Relaxed structures: OsSb2

In OsSb2, one Sb atom in 16 was replaced by Si or Te. All runs used one cell of 24 atoms, in which the atoms and the lattice relaxed.

Si substituting for Sb in OsSb2 (Pnnm), 1 in 16, relaxed in PBE (VASP):
24
Lattice="-5.9911 -0.0262 -6.4637 5.9911 0.0262 -6.4637 5.9618 -6.6955 0" pbc="T T T"
Sb 3.961 -5.879 -11.312
Os 2.996 -3.345 -11.312
Sb 1.922 -0.927 -11.312
Os 5.968 -6.693 -9.696
Sb 1.093 -4.318 -9.704
Sb 4.9 -2.384 -9.702
Sb 4.091 -5.746 -8.056
Os 2.988 -3.339 -8.075
Sb 1.92 -0.936 -8.028
Os -0.023 -6.719 -6.463
Sb 1.071 -4.307 -6.464
Sb 7.084 -4.292 -6.455
Sb -1.091 -2.411 -6.457
Sb 4.881 -2.365 -6.459
Os 0.066 -0.024 -6.402
Sb 4.067 -5.704 -4.848
Os 2.912 -3.214 -4.848
Si 1.726 -1.051 -4.848
Os 0.066 -0.024 -3.294
Sb 1.071 -4.307 -3.231
Sb 4.881 -2.365 -3.237
Sb 1.92 -0.936 -1.667
Sb 4.091 -5.746 -1.639
Os 2.988 -3.339 -1.621

Te substituting for Sb in OsSb2 (Pnnm), 1 in 16, relaxed in PBE (VASP):
24
Lattice="-6.0052 -0.0069 -6.553 6.0052 0.0069 -6.553 5.9974 -6.7363 0" pbc="T T T"
Sb 4.151 -5.724 -11.468
Os 2.992 -3.378 -11.468
Sb 1.901 -0.96 -11.468
Sb 1.088 -4.33 -9.828
Sb 4.902 -2.411 -9.827
Os -0.014 -0.004 -9.841
Sb 4.094 -5.787 -8.182
Os 2.997 -3.371 -8.191
Sb 1.903 -0.958 -8.222
Sb 1.086 -4.332 -6.557
Sb 7.094 -4.323 -6.555
Sb -1.103 -2.418 -6.555
Sb 4.904 -2.415 -6.556
Os 0.014 -0.009 -6.531
Os 5.992 0.003 -6.541
Sb 4.082 -5.775 -4.915
Os 2.985 -3.362 -4.915
Te 1.914 -0.93 -4.915
Sb 1.086 -4.332 -3.272
Sb 4.904 -2.415 -3.274
Os 0.014 -0.009 -3.299
Sb 4.094 -5.787 -1.648
Os 2.997 -3.371 -1.638
Sb 1.903 -0.958 -1.607
